Relaxed structures: Y3PtAuAgIn3

One point defect at a time was put into Y3PtAuAgIn3: In-on-Y antisite; Y interstitial; Pt interstitial. The perfect cell has 27 atoms. Its lattice was held, and the atoms relaxed.

Y3PtAuAgIn3 (P3), relaxed in r2SCAN:
{"group": "P3", "cell": {"a": 7.85, "c": 3.776}, "sites": [["Ag", "1b", "1/3", "2/3", 0.0001], ["Au", "1c", "2/3", "1/3", 0.5001], ["In", "3d", 0.0663, 0.4013, 0.5], ["Pt", "1a", 0, 0, 0.5002], ["Y", "3d", 0.3204, 0.2534, 0.9999]]}

Y3PtAuAgIn3 (P3), relaxed in PBEsol:
{"group": "P3", "cell": {"a": 7.785, "c": 3.73}, "sites": [["Ag", "1b", "1/3", "2/3", 0.0001], ["Au", "1c", "2/3", "1/3", 0.5001], ["In", "3d", 0.0656, 0.4006, 0.5], ["Pt", "1a", 0, 0, 0.5002], ["Y", "3d", 0.3206, 0.2543, 0.9999]]}

Y3PtAuAgIn3 (P3), relaxed in r2SCAN+D3(BJ)-ATM:
{"group": "P3", "cell": {"a": 7.825, "c": 3.758}, "sites": [["Ag", "1b", "1/3", "2/3", 0.9999], ["Au", "1c", "2/3", "1/3", 0.4999], ["In", "3d", 0.0662, 0.6651, 0.5], ["Pt", "1a", 0, 0, 0.4999], ["Y", "3d", 0.3208, 0.0669, 0.0001]]}

A neutral In-on-Y antisite in Y3PtAuAgIn3 (P3), 27-atom cell, relaxed in r2SCAN:
27
Lattice="7.85 0 3.7765 -3.925 6.7983 3.7765 -3.925 -6.7983 3.7765" pbc="T T T"
In 2.922 -0.423 1.805
In -1.861 -2.283 1.943
Pt -0.021 0.001 1.925
In -1.074 2.702 1.942
In 0.805 -2.101 3.744
Y -2.461 -5.064 3.792
Ag -3.958 -2.269 3.832
Y -2.309 0.433 3.791
Y 5.597 0.46 3.773
Y 1.584 1.712 3.756
Y -3.219 4.615 3.843
Au 0.016 -4.494 5.61
In -1.792 -2.281 5.598
Pt 0.011 -0.02 5.616
In -1.031 2.689 5.596
In 2.866 -4.054 5.667
In 2.896 -0.463 5.675
In -4.982 -0.439 5.731
Au -3.934 2.281 5.713
Au 3.923 2.276 5.684
In 2.083 4.516 5.675
Ag -3.895 -2.282 7.537
Y 0.737 -2.177 7.527
Y -2.2 0.449 7.54
Ag -0.059 4.53 7.503
Y 1.508 1.709 7.559
Pt -0.004 -0.023 9.46

A neutral In-on-Y antisite in Y3PtAuAgIn3 (P3), 27-atom cell, relaxed in PBEsol:
27
Lattice="7.7851 0 3.7297 -3.8926 6.7421 3.7297 -3.8926 -6.7421 3.7297" pbc="T T T"
In 2.891 -0.409 1.803
In -1.843 -2.262 1.911
Pt -0.021 0.002 1.911
In -1.064 2.685 1.918
Y -2.444 -5.018 3.745
In 0.802 -2.114 3.7
Y -2.299 0.43 3.742
Y 5.551 0.458 3.728
Y 1.566 1.719 3.712
Ag 0.025 4.484 3.734
Ag -3.932 -2.249 3.768
Y -3.18 4.577 3.8
Au 0.015 -4.455 5.527
In -1.791 -2.261 5.531
Pt 0.009 -0.021 5.536
In -1.027 2.658 5.54
In 2.845 -4.032 5.587
In 2.871 -0.448 5.591
Au 3.894 2.261 5.612
In 2.081 4.479 5.612
In -4.939 -0.437 5.656
Au -3.903 2.26 5.651
Y 0.734 -2.16 7.426
Y -2.188 0.432 7.448
Ag -0.045 4.493 7.411
Y 1.501 1.695 7.464
Pt -0.001 -0.025 9.342

A neutral Y interstitial in Y3PtAuAgIn3 (P3), 27-atom cell, relaxed in r2SCAN:
{"group": "R3", "cell": {"a": 13.597, "c": 11.329}, "sites": [["Ag", "9b", 0.0069, 0.672, 0.9932], ["Au", "3a", 0, 0, 0.1599], ["Au", "3a", 0, 0, 0.4213], ["Au", "3a", 0, 0, 0.9006], ["In", "9b", 0.0796, 0.8458, 0.1568], ["In", "9b", 0.0799, 0.8519, 0.508], ["In", "9b", 0.0826, 0.8507, 0.82], ["Pt", "9b", 0.0013, 0.3377, 0.8285], ["Y", "3a", 0, 0, 0.6616], ["Y", "9b", 0.171, 0.4211, 0.3322], ["Y", "9b", 0.1857, 0.4501, 0.664], ["Y", "9b", 0.1889, 0.4502, 0.9893]]}

A neutral Y interstitial in Y3PtAuAgIn3 (P3), 27-atom cell, relaxed in PBEsol:
28
Lattice="7.7851 0 3.7297 -3.8926 6.7421 3.7297 -3.8926 -6.7421 3.7297" pbc="T T T"
In 3.023 -0.275 1.736
In -1.68 -2.367 1.939
Pt 0.052 0.056 1.861
In -1.103 2.756 1.914
Y -2.785 -5.011 3.687
Ag -3.902 -2.215 3.743
Ag 4.005 -2.182 3.742
Y 1.025 -1.75 3.686
Y -2.108 0.318 3.699
Ag 0.081 4.438 3.743
Y -3.01 4.725 3.699
Y 5.65 0.308 3.791
Y 1.414 1.769 3.791
Au -3.831 2.261 4.762
In 2.723 -4.019 5.467
In -1.67 -2.407 5.467
In 3.018 -0.35 5.643
Pt 0.102 0.001 5.59
Au 3.954 2.261 5.609
In 2.162 4.376 5.643
In -4.791 -0.304 5.67
In -1.13 2.712 5.669
Au 0.061 -4.481 6.439
Y -1.949 0.061 7.417
Y 1.41 1.74 7.428
Y 0.905 -2.035 7.521
Y -3.831 2.261 7.459
Pt 0.03 -0.015 9.321

A neutral Pt interstitial in Y3PtAuAgIn3 (P3), 27-atom cell, relaxed in r2SCAN:
28
Lattice="7.85 0 3.7765 -3.925 6.7983 3.7765 -3.925 -6.7983 3.7765" pbc="T T T"
Pt -0.013 0.065 1.672
In -1.899 -2.296 1.831
In -1.09 2.674 1.767
Y 0.52 -1.739 3.701
Y -2.282 0.48 3.721
Y 1.518 1.686 3.749
Y -3.211 4.569 3.724
Y -2.194 -5.002 3.818
Ag 3.879 -2.225 3.779
Y 5.482 0.349 3.773
Ag -3.823 -2.171 3.908
In -0.922 2.702 5.425
In -5 -0.4 5.645
Au 3.901 2.233 5.635
Au -3.951 2.267 5.553
In 2.039 4.436 5.64
In -1.048 6.275 5.581
In -1.76 -2.323 5.733
In 2.881 -0.457 5.743
Pt -0.016 0.022 5.746
Au -0.04 -4.613 5.857
In 3.12 -4.174 6.065
Ag -3.956 -2.289 7.384
Y 0.768 -2.196 7.584
Y -2.24 0.251 7.583
Y 1.462 1.751 7.568
Pt -2.181 2.846 7.681
Pt 0.015 -0.065 9.526

A neutral Pt interstitial in Y3PtAuAgIn3 (P3), 27-atom cell, relaxed in PBEsol:
28
Lattice="7.7851 0 3.7297 -3.8926 6.7421 3.7297 -3.8926 -6.7421 3.7297" pbc="T T T"
Pt -0.006 0.072 1.611
In -1.083 2.651 1.734
Y 0.517 -1.695 3.637
Ag 3.826 -2.233 3.733
Y 5.429 0.323 3.723
Y -2.258 0.471 3.665
Y 1.471 1.671 3.705
Y -3.169 4.521 3.667
Y -2.137 -4.935 3.774
Ag -3.776 -2.148 3.858
In -0.938 2.677 5.374
In 5.912 -2.278 5.521
Au 3.867 2.211 5.537
Au -3.909 2.251 5.461
In -1.042 6.227 5.51
In -4.952 -0.391 5.579
In 2.027 4.396 5.571
In -1.733 -2.302 5.67
In 2.856 -0.453 5.664
Pt -0.021 0.027 5.688
Au -0.043 -4.582 5.855
In 3.106 -4.149 6.005
Ag -3.921 -2.279 7.297
Y 0.78 -2.172 7.488
Y -2.226 0.25 7.492
Y 1.448 1.735 7.473
Pt -2.22 2.829 7.621
Pt 0.019 -0.066 9.411

A neutral Pt interstitial in Y3PtAuAgIn3 (P3), 27-atom cell, relaxed in r2SCAN+D3(BJ)-ATM:
28
Lattice="7.8245 0 3.758 -3.9123 6.7762 3.758 -3.9123 -6.7762 3.758" pbc="T T T"
Pt -0.012 0.063 1.659
In -1.895 -2.287 1.826
In -1.089 2.659 1.763
Y 0.521 -1.733 3.683
Y -2.275 0.471 3.706
Y 1.516 1.676 3.73
Y -3.201 4.55 3.705
Y -2.185 -4.978 3.8
Ag 3.868 -2.215 3.758
Y 5.46 0.346 3.755
Ag -3.81 -2.166 3.904
In -0.916 2.694 5.386
Au -3.939 2.261 5.521
In -1.046 6.253 5.546
In -4.989 -0.391 5.618
Au 3.887 2.224 5.613
In 2.031 4.421 5.606
In -1.746 -2.316 5.711
In 2.872 -0.46 5.722
Pt -0.016 0.023 5.722
Au -0.036 -4.598 5.828
In 3.107 -4.156 6.041
Ag -3.943 -2.28 7.336
Y -2.238 0.251 7.547
Y 1.451 1.752 7.531
Y 0.771 -2.193 7.551
Pt -2.17 2.839 7.637
Pt 0.011 -0.063 9.48
